Relaxed structures: K2TaNbO6

In K2TaNbO6, one Ta atom in 4 was replaced by Ti or Zr. All runs used one cell of 40 atoms, in which the atoms and the lattice relaxed.

Ti substituting for Ta in K2TaNbO6 (Pm), 1 in 4, spin-polarized, relaxed in PBEsol:
40
Lattice="8.0148 0 0.0008 4.0074 -7.94 0.0004 -3.9983 0 -7.9682" pbc="T T T"
O 0.12 -3.969 -6.079
O 4.128 -3.971 -6.079
O 0.11 0 -6.087
O 4.138 0 -6.091
K 2.077 -5.972 -6.039
K 6.072 -5.977 -6.035
K -1.93 -1.968 -6.04
K 2.064 -1.963 -6.035
O 4.111 -5.96 -4.085
O 8.138 -5.948 -4.095
O 2.116 -3.963 -4.087
O 6.123 -3.977 -4.086
O 0.103 -1.98 -4.085
O 4.13 -1.992 -4.095
O -1.859 0 -4.08
O 2.132 0 -4.083
Ta 4.077 -4.009 -4.037
Ta 0.07 -3.931 -4.037
Ti -0.013 0 -3.994
Ta 4.03 0 -4.032
K 2.069 -5.968 -2.069
K 6.073 -5.976 -2.074
O 4.123 -3.97 -2.094
O 8.131 -3.97 -2.093
K 2.066 -1.964 -2.074
K 6.077 -1.972 -2.069
O 0.103 0 -2.104
O 4.134 0 -2.099
O 4.134 -5.954 -0.108
O 8.142 -5.951 -0.106
O 2.128 -3.97 -0.1
Nb 4.003 -3.967 -0.052
O 6.135 -3.97 -0.1
Nb 8.01 -3.973 -0.051
O 4.135 -1.989 -0.106
O 8.142 -1.986 -0.107
Nb 0.018 0 -0.078
O 2.125 0 -0.111
O 6.136 0 -0.097
Nb 4.024 0 -0.004

Zr substituting for Ta in K2TaNbO6 (Pm), 1 in 4, spin-polarized, relaxed in PBEsol:
40
Lattice="8.0627 0 0.0018 4.0313 -8.0024 0.0009 -4.0233 0 -8.0222" pbc="T T T"
O 0.127 0 -6.194
K 2.085 -6.002 -6.098
K 6.116 -6.001 -6.098
O 0.113 -4.012 -6.128
O 4.144 -3.99 -6.127
K -1.947 -2.001 -6.099
K 2.085 -2.002 -6.099
O 4.151 0 -6.115
O 8.17 -6.004 -4.124
O 4.141 -5.926 -4.125
O 2.122 -4.001 -4.111
O 6.154 -4.001 -4.11
O 0.109 -2.076 -4.126
O 4.138 -1.998 -4.125
O -1.965 0 -4.115
Zr 0.101 0 -4.079
O 2.179 0 -4.116
Ta 4.132 0 -4.079
Ta 0.056 -4.006 -4.04
Ta 4.087 -3.997 -4.039
K 2.085 -6 -2.065
K 6.112 -5.999 -2.062
O 4.14 -3.985 -2.108
O 8.172 -4.017 -2.107
K 2.081 -2.003 -2.063
K 6.117 -2.002 -2.064
O 4.146 0 -2.113
O 0.125 0 -2.017
O 4.15 -5.992 -0.087
O 8.183 -5.995 -0.115
O 2.143 -4 -0.101
O 6.175 -4.002 -0.1
O 4.151 -2.007 -0.115
O 8.181 -2.01 -0.086
Nb -0.005 0 -0.069
O 2.14 0 -0.095
Nb 4.027 0 -0.072
O 6.169 0 -0.093
Nb 4.022 -4.001 -0.028
Nb 8.053 -4.001 -0.027
